Relaxed structures: Fe2TlSe2

Films of Fe2TlSe2 with (100) faces were cut to different thicknesses. Each has the bulk's composition, and bare surfaces. The in-plane lattice was held at the bulk's, and all atoms relaxed.

The (100) surface of Fe2TlSe2 (I4/mmm), 3.6 Å film, spin-polarized, relaxed in PBEsol:
10
Lattice="3.6078 0 0 0 15.0103 0 0 0 14.8033" pbc="T T F"
Se 1.804 2.18 6.361
Se 1.804 12.83 6.361
Fe 0 3.672 6.695
Fe 0 11.338 6.695
Tl 1.804 7.505 7.009
Tl 0 0 7.795
Fe 1.804 3.833 8.108
Fe 1.804 11.177 8.108
Se 0 5.325 8.443
Se 0 9.685 8.443

The (100) surface of Fe2TlSe2 (I4/mmm), 3.6 Å film, spin-polarized, relaxed in r2SCAN:
10
Lattice="3.8378 0 0 0 14.7187 0 0 0 14.8033" pbc="T T F"
Se 1.919 2.142 6.307
Se 1.919 12.577 6.307
Fe 0 3.44 6.715
Fe 0 11.279 6.715
Tl 1.919 7.359 6.91
Tl 0 0 7.893
Fe 1.919 3.919 8.088
Fe 1.919 10.799 8.088
Se 0 5.217 8.497
Se 0 9.501 8.497

The (100) surface of Fe2TlSe2 (I4/mmm), 5.4 Å film, spin-polarized, relaxed in PBEsol:
15
Lattice="3.6078 0 0 0 15.0103 0 0 0 16.6066" pbc="T T F"
Se 1.804 2.182 6.29
Se 1.804 12.828 6.29
Tl 1.804 7.505 6.548
Fe 0 3.49 6.881
Fe 0 11.52 6.881
Tl 0 0 8.303
Fe 1.804 3.757 8.303
Se 0 5.485 8.303
Se 0 9.525 8.303
Fe 1.804 11.253 8.303
Fe 0 3.49 9.725
Fe 0 11.52 9.725
Tl 1.804 7.505 10.058
Se 1.804 2.182 10.317
Se 1.804 12.828 10.317

The (100) surface of Fe2TlSe2 (I4/mmm), 5.4 Å film, spin-polarized, relaxed in r2SCAN:
15
Lattice="3.8378 0 0 0 14.7187 0 0 0 16.6066" pbc="T T F"
Se 1.919 2.265 6.211
Se 1.919 12.453 6.211
Tl 1.919 7.359 6.45
Fe 0 3.223 7.069
Fe 0 11.496 7.069
Tl 0 0 8.303
Fe 1.919 3.866 8.303
Se 0 5.498 8.303
Se 0 9.22 8.303
Fe 1.919 10.853 8.303
Fe 0 3.223 9.538
Fe 0 11.496 9.538
Tl 1.919 7.359 10.157
Se 1.919 2.265 10.396
Se 1.919 12.453 10.396

The (100) surface of Fe2TlSe2 (I4/mmm), 7.2 Å film, spin-polarized, relaxed in PBEsol:
20
Lattice="3.6078 0 0 0 15.0103 0 0 0 18.4099" pbc="T T F"
Se 1.804 2.376 6.287
Se 1.804 12.635 6.287
Tl 1.804 7.505 6.655
Fe 0 3.657 6.94
Fe 0 11.353 6.94
Tl 0 0 7.691
Fe 1.804 3.864 8.41
Se 0 5.556 8.374
Se 0 9.455 8.374
Fe 1.804 11.146 8.41
Se 1.804 1.95 10.036
Fe 0 3.641 10
Fe 0 11.37 10
Se 1.804 13.061 10.036
Tl 1.804 7.505 10.719
Fe 1.804 3.848 11.47
Fe 1.804 11.162 11.47
Tl 0 0 11.755
Se 0 5.13 12.123
Se 0 9.881 12.123

The (100) surface of Fe2TlSe2 (I4/mmm), 7.2 Å film, spin-polarized, relaxed in r2SCAN:
20
Lattice="3.8378 0 0 0 14.7187 0 0 0 18.4099" pbc="T T F"
Se 1.919 2.352 6.247
Se 1.919 12.366 6.247
Tl 1.919 7.359 6.467
Fe 0 3.468 7.007
Fe 0 11.25 7.007
Tl 0 0 7.71
Se 0 5.525 8.237
Se 0 9.194 8.237
Fe 1.919 3.821 8.474
Fe 1.919 10.897 8.474
Fe 0 3.538 9.936
Fe 0 11.181 9.936
Se 1.919 1.834 10.173
Se 1.919 12.884 10.173
Tl 1.919 7.359 10.7
Fe 1.919 3.891 11.403
Fe 1.919 10.828 11.403
Tl 0 0 11.942
Se 0 5.007 12.163
Se 0 9.712 12.163
